Relaxed structures: CoMn

Shear strain was applied to CoMn between [11-20] and [0001]. The strain is the decrease of the right angle between them, in hundredths of a radian. Indices refer to the conventional cell of the ordered crystal (R-3m). On the cubic axes of the simpler crystal in which Mn and Co aren't told apart, [0001] is of the type <111> and [11-20] is of the type <110>. Only the atoms relaxed in the strained cells.

CoMn (R-3m), +1.2% shear strain between [11-20] and [0001], spin-polarized, relaxed in PBEsol (VASP):
{"group": "P-1", "cell": {"a": 2.413, "b": 2.413, "c": 4.21, "alpha": 89.67, "beta": 73.68, "gamma": 60.0}, "sites": [["Co", "1a", 0, 0, 0], ["Mn", "1g", 0, 0.5, 0.5]]}

CoMn (R-3m), +2.4% shear strain between [11-20] and [0001], spin-polarized, relaxed in PBEsol (VASP):
{"group": "P-1", "cell": {"a": 2.413, "b": 2.413, "c": 4.196, "alpha": 89.35, "beta": 73.97, "gamma": 60.0}, "sites": [["Co", "1a", 0, 0, 0], ["Mn", "1g", 0, 0.5, 0.5]]}

CoMn (R-3m), +3.6% shear strain between [11-20] and [0001], spin-polarized, relaxed in PBEsol (VASP):
{"group": "P-1", "cell": {"a": 2.413, "b": 2.413, "c": 4.183, "alpha": 89.02, "beta": 74.26, "gamma": 60.01}, "sites": [["Co", "1a", 0, 0, 0], ["Mn", "1g", 0, 0.5, 0.5]]}
